Relaxed structures: SrHgAs2O7

In SrHgAs2O7, one Hg atom in 4 was replaced by Ga or Ag. All runs used one cell of 44 atoms, in which the atoms and the lattice relaxed.

SrHgAs2O7 (P-1), relaxed in r2SCAN:
{"group": "P-1", "cell": {"a": 5.822, "b": 7.292, "c": 7.544, "alpha": 78.51, "beta": 89.75, "gamma": 81.04}, "sites": [["As", "2i", 0.2912, 0.3322, 0.8792], ["As", "2i", 0.3152, 0.2245, 0.3174], ["Hg", "2i", 0.189, 0.8266, 0.9065], ["O", "2i", 0.086, 0.1935, 0.8656], ["O", "2i", 0.109, 0.0857, 0.3233], ["O", "2i", 0.2193, 0.5513, 0.7622], ["O", "2i", 0.2577, 0.3691, 0.4623], ["O", "2i", 0.2897, 0.3763, 0.1012], ["O", "2i", 0.4107, 0.8912, 0.6585], ["O", "2i", 0.44, 0.7761, 0.153], ["Sr", "2i", 0.1824, 0.728, 0.4382]]}

SrHgAs2O7 (P-1), relaxed in PBEsol:
{"group": "P-1", "cell": {"a": 5.813, "b": 7.283, "c": 7.506, "alpha": 78.55, "beta": 89.64, "gamma": 81.03}, "sites": [["As", "2i", 0.2921, 0.3322, 0.8787], ["As", "2i", 0.3153, 0.224, 0.3194], ["Hg", "2i", 0.1892, 0.8258, 0.9063], ["O", "2i", 0.0854, 0.1916, 0.8657], ["O", "2i", 0.1076, 0.0841, 0.3246], ["O", "2i", 0.2185, 0.5531, 0.7608], ["O", "2i", 0.2543, 0.3691, 0.4666], ["O", "2i", 0.2902, 0.3793, 0.1022], ["O", "2i", 0.4075, 0.8915, 0.6556], ["O", "2i", 0.4366, 0.7768, 0.1541], ["Sr", "2i", 0.1791, 0.7278, 0.4379]]}

SrHgAs2O7 (P-1), relaxed in r2SCAN+D3(BJ)-ATM:
{"group": "P-1", "cell": {"a": 5.806, "b": 7.259, "c": 7.517, "alpha": 78.61, "beta": 89.86, "gamma": 80.89}, "sites": [["As", "2i", 0.2916, 0.3319, 0.8788], ["As", "2i", 0.3165, 0.2233, 0.3183], ["Hg", "2i", 0.1887, 0.8267, 0.907], ["O", "2i", 0.0861, 0.1932, 0.8646], ["O", "2i", 0.1088, 0.0857, 0.3236], ["O", "2i", 0.2186, 0.5521, 0.7622], ["O", "2i", 0.2604, 0.3688, 0.4638], ["O", "2i", 0.2908, 0.3761, 0.1016], ["O", "2i", 0.4089, 0.894, 0.6578], ["O", "2i", 0.439, 0.7772, 0.1537], ["Sr", "2i", 0.1823, 0.7281, 0.4383]]}

SrHgAs2O7 (P-1), relaxed in HSE06:
{"group": "P-1", "cell": {"a": 5.846, "b": 7.339, "c": 7.557, "alpha": 78.21, "beta": 89.54, "gamma": 81.44}, "sites": [["As", "2i", 0.2902, 0.333, 0.8805], ["As", "2i", 0.3119, 0.2263, 0.3162], ["Hg", "2i", 0.19, 0.8265, 0.9045], ["O", "2i", 0.0864, 0.1942, 0.8693], ["O", "2i", 0.1104, 0.085, 0.322], ["O", "2i", 0.2198, 0.5497, 0.7626], ["O", "2i", 0.2512, 0.3688, 0.46], ["O", "2i", 0.2875, 0.3754, 0.101], ["O", "2i", 0.4152, 0.8846, 0.6603], ["O", "2i", 0.4422, 0.7719, 0.1502], ["Sr", "2i", 0.1829, 0.727, 0.4373]]}

Ga substituting for Hg in SrHgAs2O7 (P-1), 1 in 4, relaxed in r2SCAN:
44
Lattice="4.6563 7.0951 0.0151 1.1366 -5.6054 -7.439 -5.7533 1.5194 -7.4011" pbc="T T T"
Hg -0.798 1.728 -14.155
O -2.18 1.768 -12.274
O 0.731 1.928 -12.33
Sr -3.734 -2.778 -11.645
O -3.787 -0.32 -11.442
O -1.127 -2.343 -10.869
Sr -0.75 0.195 -10.659
As -1.025 -3.557 -9.734
O 2.208 2.62 -9.655
As -1.931 3.627 -9.728
O -0.639 2.53 -9.535
O 1.658 -1.876 -9.203
O 0.832 4.7 -8.905
O -2.239 -0.069 -8.571
O 3.568 0.142 -8.601
O -5.013 0.147 -8.527
As -3.689 -0.853 -8.254
As 2.062 -0.531 -8.328
O 0.813 0.667 -8.293
O -0.89 -2.713 -8.199
Ga 0.881 2.764 -8.219
O -2.085 4.467 -8.183
O 2.09 -1.241 -6.701
Hg -0.936 0.176 -6.69
O -0.489 2.778 -6.698
O 2.138 2.826 -6.662
As -1.931 3.717 -6.599
As 3.623 3.663 -6.587
O 0.963 5.783 -6.552
O 4.981 2.682 -6.367
O -3.297 2.777 -6.353
O -1.026 -2.078 -5.648
O -1.778 5.039 -5.619
As 2.114 -0.541 -5.075
O 0.723 0.403 -4.973
As 0.96 6.558 -4.971
O -2.263 0.307 -4.786
Sr 0.719 2.779 -4.157
O 0.804 5.282 -3.918
O 4.185 3.292 -3.426
Sr 3.955 5.828 -3.265
O 2.329 1.407 -2.599
O -0.748 1.167 -2.485
Hg 0.888 1.354 -0.708

Ga substituting for Hg in SrHgAs2O7 (P-1), 1 in 4, relaxed in PBEsol:
44
Lattice="4.6505 7.0826 0.0186 1.1314 -5.5967 -7.3877 -5.7592 1.5217 -7.3585" pbc="T T T"
Hg -0.825 1.707 -14.053
O -0.686 -0.541 -12.963
O 0.712 1.945 -12.254
O -2.17 1.777 -12.162
Sr -3.742 -2.766 -11.571
O -3.807 -0.321 -11.333
O -1.112 -2.342 -10.846
Sr -0.75 0.19 -10.578
As -1.031 -3.558 -9.694
As -1.946 3.619 -9.689
O 2.18 2.61 -9.619
O -0.651 2.511 -9.486
O 1.668 -1.912 -9.14
O 0.808 4.704 -8.88
O 3.578 0.151 -8.552
O -2.233 -0.045 -8.513
O -5.021 0.197 -8.44
As 2.064 -0.534 -8.281
O -0.916 -2.682 -8.16
As -3.695 -0.834 -8.201
O 0.789 0.656 -8.25
Ga 0.865 2.769 -8.161
O -2.089 4.487 -8.143
O 2.1 -1.261 -6.646
Hg -0.938 0.164 -6.637
O -0.506 2.766 -6.63
O 2.125 2.808 -6.595
As -1.958 3.717 -6.554
As 3.622 3.653 -6.542
O 0.959 5.732 -6.498
O 5.006 2.666 -6.368
O -3.349 2.779 -6.333
O -1.008 -2.068 -5.597
As 2.116 -0.538 -5.019
O 0.713 0.408 -4.923
As 0.945 6.543 -4.92
O -2.252 0.291 -4.72
Sr 0.699 2.777 -4.144
O 0.744 5.265 -3.856
O 4.182 3.282 -3.445
Sr 3.983 5.815 -3.233
O 2.297 1.405 -2.588
O -0.727 1.157 -2.463
Hg 0.886 1.419 -0.715

Ga substituting for Hg in SrHgAs2O7 (P-1), 1 in 4, relaxed in r2SCAN+D3(BJ)-ATM:
44
Lattice="4.6374 7.0602 0.0183 1.1428 -5.5883 -7.4126 -5.7358 1.5123 -7.3656" pbc="T T T"
Hg -0.789 1.711 -14.094
O 0.732 1.908 -12.271
O -2.163 1.767 -12.211
Sr -3.721 -2.773 -11.59
O -3.763 -0.324 -11.374
O -1.107 -2.339 -10.838
Sr -0.733 0.185 -10.611
As -1.012 -3.551 -9.702
As -1.937 3.594 -9.692
O 2.2 2.596 -9.621
O -0.636 2.51 -9.499
O 1.663 -1.894 -9.164
O 0.826 4.674 -8.871
O 3.564 0.137 -8.57
O -2.226 -0.061 -8.542
O -4.997 0.153 -8.492
As 2.064 -0.544 -8.295
O 0.813 0.65 -8.264
O -0.885 -2.702 -8.169
As -3.674 -0.845 -8.225
Ga 0.878 2.743 -8.184
O -2.089 4.441 -8.15
O 2.097 -1.25 -6.667
Hg -0.93 0.174 -6.665
O -0.486 2.762 -6.664
O 2.133 2.798 -6.628
As 3.614 3.641 -6.554
As -1.929 3.697 -6.566
O 0.963 5.754 -6.52
O 4.974 2.667 -6.332
O -3.292 2.754 -6.316
O -1.021 -2.062 -5.625
O -1.774 5.022 -5.593
As 2.117 -0.54 -5.045
O 0.722 0.396 -4.951
As 0.961 6.531 -4.941
O -2.249 0.322 -4.758
Sr 0.718 2.764 -4.145
O 0.815 5.255 -3.888
O 4.149 3.266 -3.429
Sr 3.938 5.795 -3.248
O 2.31 1.371 -2.589
O -0.742 1.155 -2.469
Hg 0.881 1.344 -0.698

Ga substituting for Hg in SrHgAs2O7 (P-1), 1 in 4, relaxed in HSE06:
44
Lattice="4.6817 7.1353 0.0157 1.1292 -5.6287 -7.474 -5.7776 1.5229 -7.4433" pbc="T T T"
Hg -0.811 1.773 -14.223
O -2.211 1.729 -12.358
O 0.741 1.951 -12.411
Sr -3.75 -2.777 -11.737
O -3.847 -0.322 -11.538
O -1.187 -2.344 -10.887
Sr -0.779 0.198 -10.726
As -1.052 -3.566 -9.772
As -1.904 3.671 -9.764
O 2.227 2.635 -9.674
O -0.643 2.549 -9.571
O 1.648 -1.844 -9.249
O 0.856 4.718 -8.932
O -2.247 -0.101 -8.581
O -5.021 0.11 -8.582
O 3.568 0.133 -8.614
As 2.056 -0.521 -8.358
As -3.703 -0.878 -8.289
O 0.817 0.677 -8.3
Ga 0.887 2.783 -8.254
O -0.89 -2.752 -8.236
O -2.061 4.483 -8.218
O 2.069 -1.228 -6.742
Hg -0.944 0.179 -6.713
O -0.501 2.788 -6.74
O 2.14 2.876 -6.697
As -1.922 3.744 -6.639
As 3.629 3.691 -6.625
O 0.954 5.822 -6.592
O 4.961 2.696 -6.39
O -3.295 2.826 -6.398
O -1.036 -2.092 -5.692
O -1.766 5.058 -5.659
As 2.098 -0.55 -5.122
O 0.729 0.415 -5.015
As 0.953 6.579 -5.017
O -2.287 0.268 -4.848
Sr 0.728 2.791 -4.144
O 0.784 5.31 -3.967
O 4.266 3.333 -3.402
Sr 3.973 5.861 -3.28
O 2.377 1.483 -2.617
O -0.774 1.191 -2.529
Hg 0.908 1.301 -0.733

Ag substituting for Hg in SrHgAs2O7 (P-1), 1 in 4, spin-polarized, relaxed in r2SCAN:
44
Lattice="4.6464 7.2208 -0.0004 1.1204 -5.6791 -7.3714 -5.7668 1.5792 -7.3791" pbc="T T T"
Hg -0.891 1.748 -14.057
O -0.758 -0.497 -12.974
O -2.242 1.825 -12.25
O 0.711 1.988 -12.314
Sr -3.84 -2.807 -11.506
O -3.85 -0.247 -11.356
O -0.891 -2.319 -10.801
Sr -0.764 0.275 -10.587
As -0.974 -3.551 -9.685
O -0.668 2.704 -9.684
O 2.203 2.846 -9.746
As -2.039 3.693 -9.701
O 0.759 5.23 -9.156
O 3.488 0.134 -8.515
O -2.281 0.224 -8.473
O 0.685 0.285 -8.404
O -5.066 0.418 -8.355
As 2.047 -0.699 -8.296
As -3.721 -0.621 -8.265
O -0.911 -2.739 -8.119
Ag 0.839 2.93 -8.062
O -2.087 4.489 -8.123
Hg -0.898 0.171 -6.675
O 2.087 -1.351 -6.647
O 0.957 5.938 -6.627
As -2.026 3.803 -6.5
As 3.699 3.779 -6.504
O -0.656 2.794 -6.439
O 5.051 2.763 -6.37
O 2.251 2.927 -6.375
O -3.446 2.936 -6.276
O -0.836 -2.065 -5.594
As 2.072 -0.576 -5.059
O 0.718 0.422 -5.005
As 0.942 6.669 -5.018
O -2.255 0.267 -4.81
Sr 0.788 2.829 -4.178
O 0.788 5.383 -3.972
O 3.88 3.346 -3.427
Sr 3.896 5.929 -3.22
O 2.287 1.277 -2.511
O -0.738 1.138 -2.395
O 0.799 3.572 -1.791
Hg 0.891 1.4 -0.697

Ag substituting for Hg in SrHgAs2O7 (P-1), 1 in 4, spin-polarized, relaxed in PBEsol:
44
Lattice="4.6351 7.2147 0.0091 1.1133 -5.6813 -7.3375 -5.761 1.5734 -7.3448" pbc="T T T"
Hg -0.901 1.732 -13.981
O -0.767 -0.495 -12.897
O -2.228 1.81 -12.166
O 0.69 1.988 -12.237
Sr -3.858 -2.809 -11.455
O -3.873 -0.259 -11.27
O -0.872 -2.321 -10.782
Sr -0.752 0.264 -10.529
As -0.978 -3.557 -9.655
O 2.172 2.84 -9.711
As -2.044 3.685 -9.663
O -0.665 2.684 -9.636
O 0.751 5.208 -9.115
O 3.492 0.133 -8.477
O -2.265 0.226 -8.436
O 0.671 0.286 -8.36
As 2.042 -0.707 -8.259
O -5.069 0.423 -8.314
As -3.715 -0.627 -8.23
O -0.916 -2.72 -8.09
O -2.095 4.505 -8.087
Ag 0.824 2.924 -8.021
O 2.084 -1.38 -6.606
Hg -0.901 0.159 -6.637
O 0.954 5.904 -6.58
As -2.034 3.797 -6.461
As 3.678 3.771 -6.464
O -0.657 2.774 -6.407
O 5.039 2.744 -6.331
O 2.22 2.914 -6.338
O -3.466 2.924 -6.239
O -0.842 -2.057 -5.557
As 2.065 -0.58 -5.019
O 0.704 0.431 -4.973
As 0.934 6.659 -4.97
O -2.236 0.26 -4.762
Sr 0.76 2.827 -4.159
O 0.76 5.369 -3.914
O 3.892 3.346 -3.434
Sr 3.901 5.919 -3.193
O 2.263 1.278 -2.517
O -0.725 1.125 -2.39
O 0.799 3.555 -1.791
Hg 0.886 1.402 -0.695

Ag substituting for Hg in SrHgAs2O7 (P-1), 1 in 4, spin-polarized, relaxed in r2SCAN+D3(BJ)-ATM:
44
Lattice="4.6239 7.1768 0.0008 1.1308 -5.6559 -7.3523 -5.7466 1.5733 -7.3491" pbc="T T T"
Hg -0.878 1.731 -14.012
O -0.742 -0.495 -12.934
O 0.714 1.967 -12.27
O -2.222 1.828 -12.201
Sr -3.815 -2.796 -11.467
O -3.816 -0.25 -11.304
O -0.894 -2.312 -10.777
Sr -0.755 0.266 -10.553
As -0.964 -3.544 -9.662
O -0.662 2.683 -9.656
O 2.196 2.802 -9.715
As -2.037 3.663 -9.672
O 0.755 5.184 -9.12
O 3.488 0.135 -8.494
O -2.266 0.229 -8.449
O 0.688 0.281 -8.381
As 2.05 -0.699 -8.273
O -5.046 0.416 -8.33
As -3.702 -0.619 -8.238
O -0.902 -2.728 -8.098
O -2.086 4.462 -8.097
Ag 0.838 2.904 -8.033
Hg -0.89 0.17 -6.655
O 2.094 -1.351 -6.624
O 0.958 5.9 -6.598
As 3.688 3.749 -6.481
As -2.02 3.779 -6.473
O -0.649 2.775 -6.41
O 2.246 2.89 -6.351
O 5.042 2.739 -6.343
O -3.436 2.907 -6.246
O -0.827 -2.049 -5.578
As 2.077 -0.573 -5.037
O 0.717 0.415 -4.984
As 0.94 6.635 -4.991
O -2.24 0.284 -4.786
Sr 0.79 2.81 -4.163
O 0.794 5.35 -3.944
O 3.852 3.322 -3.429
Sr 3.881 5.891 -3.21
O 2.273 1.249 -2.508
O -0.732 1.134 -2.391
O 0.792 3.547 -1.783
Hg 0.885 1.392 -0.69

Ag substituting for Hg in SrHgAs2O7 (P-1), 1 in 4, spin-polarized, relaxed in HSE06:
44
Lattice="4.6866 7.3076 -0.0048 1.0854 -5.7141 -7.3591 -5.7971 1.5901 -7.3996" pbc="T T T"
Hg -0.928 1.794 -14.054
O -0.795 -0.489 -12.976
O -2.287 1.809 -12.28
O 0.701 2.044 -12.327
Sr -3.889 -2.806 -11.523
O -3.94 -0.222 -11.388
O -0.89 -2.336 -10.787
Sr -0.785 0.29 -10.583
As -1.003 -3.561 -9.674
O -0.681 2.744 -9.669
O 2.204 2.956 -9.737
As -2.03 3.753 -9.704
O 0.762 5.338 -9.18
O 3.466 0.125 -8.496
O -2.317 0.213 -8.458
O 0.664 0.279 -8.388
As 2.026 -0.699 -8.288
As -3.76 -0.618 -8.266
O -5.101 0.419 -8.338
O -0.931 -2.759 -8.116
Ag 0.838 2.991 -8.075
O -2.082 4.538 -8.136
Hg -0.921 0.173 -6.666
O 2.06 -1.338 -6.646
O 0.951 6.026 -6.645
O -0.666 2.848 -6.472
As 3.709 3.849 -6.516
As -2.029 3.858 -6.521
O 5.05 2.826 -6.399
O 2.253 3.021 -6.398
O -3.455 3.006 -6.313
O -0.861 -2.096 -5.592
As 2.047 -0.572 -5.068
O 0.722 0.457 -5.032
As 0.941 6.736 -5.039
O -2.285 0.216 -4.83
Sr 0.779 2.876 -4.191
O 0.761 5.452 -4.003
O 3.951 3.386 -3.407
Sr 3.915 5.993 -3.216
O 2.322 1.348 -2.5
O -0.757 1.138 -2.386
O 0.814 3.614 -1.798
Hg 0.906 1.415 -0.718
